Relaxed structures: Ta4NiAl11

Biaxial strain was applied to Ta4NiAl11 in the (001) plane. Positive strain is tensile. Indices refer to the conventional cell of the ordered crystal (C222). On the tetragonal axes of the simpler crystal in which Al and Ni aren't told apart, (001) is of the type {110}. The atoms and the rest of the lattice relaxed, so that the only stress is the imposed one.

Ta4NiAl11 (C222), -2% biaxial strain in the (001) plane, relaxed in LDA (VASP):
{"group": "C222", "cell": {"a": 5.215, "b": 8.314, "c": 10.733}, "sites": [["Al", "2a", 0, 0, 0], ["Al", "2b", 0, 0.5, 0], ["Al", "2d", 0, 0, 0.5], ["Al", "4i", 0, 0, 0.2505], ["Al", "4j", 0, 0.5, 0.2591], ["Al", "4k", 0.25, 0.25, 0.1253], ["Al", "4k", 0.25, 0.25, 0.6187], ["Ni", "2c", 0, 0.5, 0.5], ["Ta", "4k", 0.25, 0.25, 0.3733], ["Ta", "4k", 0.25, 0.25, 0.8739]]}

Ta4NiAl11 (C222), -1% biaxial strain in the (001) plane, relaxed in LDA (VASP):
{"group": "C222", "cell": {"a": 5.269, "b": 8.399, "c": 10.692}, "sites": [["Al", "2a", 0, 0, 0], ["Al", "2b", 0, 0.5, 0], ["Al", "2d", 0, 0, 0.5], ["Al", "4i", 0, 0, 0.2506], ["Al", "4j", 0, 0.5, 0.26], ["Al", "4k", 0.25, 0.25, 0.1253], ["Al", "4k", 0.25, 0.25, 0.6189], ["Ni", "2c", 0, 0.5, 0.5], ["Ta", "4k", 0.25, 0.25, 0.3733], ["Ta", "4k", 0.25, 0.25, 0.8739]]}

Ta4NiAl11 (C222), +1% biaxial strain in the (001) plane, relaxed in LDA (VASP):
{"group": "C222", "cell": {"a": 5.375, "b": 8.568, "c": 10.625}, "sites": [["Al", "2a", 0, 0, 0], ["Al", "2b", 0, 0.5, 0], ["Al", "2d", 0, 0, 0.5], ["Al", "4i", 0, 0, 0.2508], ["Al", "4j", 0, 0.5, 0.2615], ["Al", "4k", 0.25, 0.25, 0.1253], ["Al", "4k", 0.25, 0.25, 0.6194], ["Ni", "2c", 0, 0.5, 0.5], ["Ta", "4k", 0.25, 0.25, 0.3734], ["Ta", "4k", 0.25, 0.25, 0.874]]}

Ta4NiAl11 (C222), +2% biaxial strain in the (001) plane, relaxed in LDA (VASP):
{"group": "C222", "cell": {"a": 5.428, "b": 8.653, "c": 10.596}, "sites": [["Al", "2a", 0, 0, 0], ["Al", "2b", 0, 0.5, 0], ["Al", "2d", 0, 0, 0.5], ["Al", "4i", 0, 0, 0.2509], ["Al", "4j", 0, 0.5, 0.2622], ["Al", "4k", 0.25, 0.25, 0.1252], ["Al", "4k", 0.25, 0.25, 0.6196], ["Ni", "2c", 0, 0.5, 0.5], ["Ta", "4k", 0.25, 0.25, 0.3734], ["Ta", "4k", 0.25, 0.25, 0.8741]]}

Ta4NiAl11 (C222), +2% biaxial strain in the (001) plane, other dimensions held, relaxed in LDA (VASP):
{"group": "C222", "cell": {"a": 5.428, "b": 8.653, "c": 10.657}, "sites": [["Al", "2a", 0, 0, 0], ["Al", "2b", 0, 0.5, 0], ["Al", "2d", 0, 0, 0.5], ["Al", "4i", 0, 0, 0.2509], ["Al", "4j", 0, 0.5, 0.2622], ["Al", "4k", 0.25, 0.25, 0.1252], ["Al", "4k", 0.25, 0.25, 0.6194], ["Ni", "2c", 0, 0.5, 0.5], ["Ta", "4k", 0.25, 0.25, 0.3734], ["Ta", "4k", 0.25, 0.25, 0.874]]}
